Crystal record: V5Cr4Zn (P4/mmm)

The starting structure is a calculated one from the Alexandria database (agm003645411).

Structure relaxed by r2SCAN in our DFT code. Also run on that structure: the hybrid HSE06 (our DFT code). Relaxed separately: PBEsol (our DFT code) and the machine-learned potential MACE-MPA-0.

Computing times, on virtual CPUs of a shared AMD EPYC server
Method | k-points | One run
r2SCAN (our DFT code) | 11×11×2 | 48 s on 1 CPU
r2SCAN (VASP) | 11×11×2 | not given
PBEsol (our DFT code) | 11×11×2 | 25 s on 1 CPU
r2SCAN (our DFT code, second run) | 11×11×2 | 32 s on 1 CPU
HSE06 (our DFT code) | 10×10×2 | 77 s on 4 CPUs
HISS (our DFT code) | 10×10×2 | 1.9 min on 4 CPUs
MACE-MPA-0 | n/a | under 1 s on 1 CPU
One run is the wall time to compute the 10-atom cell from scratch, at fixed geometry with those k-points, plus any analysis of its bands, orbitals and charges, which differs between methods.

The properties listed below are for a state with no moment on Cr. HSE06 tends to make a metal's bands too wide and its moments too large, so a GGA is often nearer to measurement. The density of states is a broadened average over interpolated bands, and can be 20% or more from the value at the Fermi level itself.

The crystal is tetragonal, P4/mmm (No. 123), with a = 2.929 Å, c = 14.530 Å. Its sites are V 1a (0, 0, 0), 2g (0, 0, 0.1974), 2g (0, 0, 0.3887); Cr 2h (1/2, 1/2, 0.0990), 2h (1/2, 1/2, 0.2996); Zn 1d (1/2, 1/2, 1/2).

Property | r2SCAN | HSE06 | PBEsol | MACE-MPA-0
Formation energy (eV/atom) | 0.048 | n/a | −0.048 | −0.041
Volume per atom (Å³) | 12.46 | n/a | 12.22 | 12.83
Bulk modulus (GPa) | n/a | n/a | 215 | 200
Density of states at E_F (states/eV per atom) | 0.84 | 0.58 | 0.87 | n/a
Shear modulus (GPa) | n/a | n/a | 33 | 74
Highest phonon at Γ (cm⁻¹) | n/a | n/a | 344 | 313

It has no band gap in r2SCAN, and the states at the Fermi level are mainly Cr d and V d. It has none in HSE06 or HISS either.

At 0 K, PBEsol finds no imaginary vibration at the zone centre. In r2SCAN it is unstable against its elements.